Relaxed structures: Zr2CoGa

In Zr2CoGa, one Zr atom in 16 (16-fold site) was replaced by Nb or Mo. All runs used one cell of 32 atoms, in which the atoms and the lattice relaxed.

Zr2CoGa (P21/m), relaxed in PBEsol:
{"group": "P2_1/m", "cell": {"a": 5.469, "b": 3.742, "c": 7.299, "beta": 110.69}, "sites": [["Co", "2e", 0.3397, 0.25, 0.7071], ["Ga", "2e", 0.3295, 0.25, 0.2066], ["Zr", "2e", 0.2105, 0.75, 0.4477], ["Zr", "2e", 0.2232, 0.75, 0.9035]]}

Nb substituting for Zr (16-fold site) in Zr2CoGa (P21/m), 1 in 16, relaxed in PBEsol:
32
Lattice="0 -7.4696 0 2.8863 -3.7348 6.7964 -8.0183 0 6.825" pbc="T T T"
Zr -0.019 -8.403 3.014
Nb -0.032 -4.668 3.041
Zr -2.538 -6.521 3.783
Zr -2.538 -2.816 3.783
Co 0.051 -6.495 4.717
Co 0.051 -2.842 4.717
Co -5.416 -6.534 4.84
Co -5.416 -2.803 4.84
Ga 1.582 -8.403 5.372
Ga -3.827 -4.668 5.432
Ga 1.612 -4.668 5.355
Ga -3.829 -0.934 5.412
Zr -1.097 -8.403 6.145
Zr -6.568 -4.668 6.164
Zr -1.085 -4.668 6.152
Zr -6.57 -0.934 6.198
Zr 1.427 -10.266 7.446
Zr 1.427 -6.54 7.446
Zr -4.025 -6.542 7.483
Zr -4.025 -2.795 7.483
Ga -1.285 -10.26 8.224
Ga -1.285 -6.547 8.224
Ga -6.778 -6.491 8.263
Ga -6.778 -2.846 8.263
Co -5.198 -8.403 8.805
Co 0.333 -8.403 8.823
Co -5.181 -4.668 8.82
Co 0.286 -4.668 8.805
Zr -2.553 -8.403 9.875
Zr -2.565 -4.668 9.862
Zr -5.138 -6.537 10.577
Zr -5.138 -2.8 10.577

Mo substituting for Zr (16-fold site) in Zr2CoGa (P21/m), 1 in 16, relaxed in PBEsol:
32
Lattice="0 -8.1559 0 2.8599 -4.0779 6.0823 -8.0283 0 6.144" pbc="T T T"
Zr -0.308 -9.175 2.497
Mo -0.228 -5.097 2.535
Zr -2.487 -6.948 3.542
Zr -2.487 -3.247 3.542
Co 0.105 -7.065 3.949
Co 0.105 -3.13 3.949
Co -5.268 -7.132 4.34
Co -5.268 -3.063 4.34
Ga 1.605 -5.097 4.525
Ga -3.803 -1.019 4.525
Ga 1.509 -9.175 4.584
Ga -3.871 -5.097 5.285
Zr -1.14 -9.175 5.537
Zr -0.986 -5.097 5.577
Zr -6.637 -1.019 5.694
Zr -6.648 -5.097 5.766
Zr 1.439 -11.201 6.532
Zr 1.439 -7.15 6.532
Zr -4.086 -7.441 6.684
Zr -4.086 -2.754 6.684
Ga -1.303 -11.192 7.407
Ga -1.303 -7.159 7.407
Ga -6.803 -7.095 7.668
Ga -6.803 -3.1 7.668
Co 0.275 -9.175 7.817
Co -5.253 -5.097 7.977
Co -5.362 -9.175 8.095
Co 0.042 -5.097 8.084
Zr -2.772 -5.097 8.58
Zr -2.473 -9.175 8.925
Zr -4.919 -7.172 9.687
Zr -4.919 -3.023 9.687
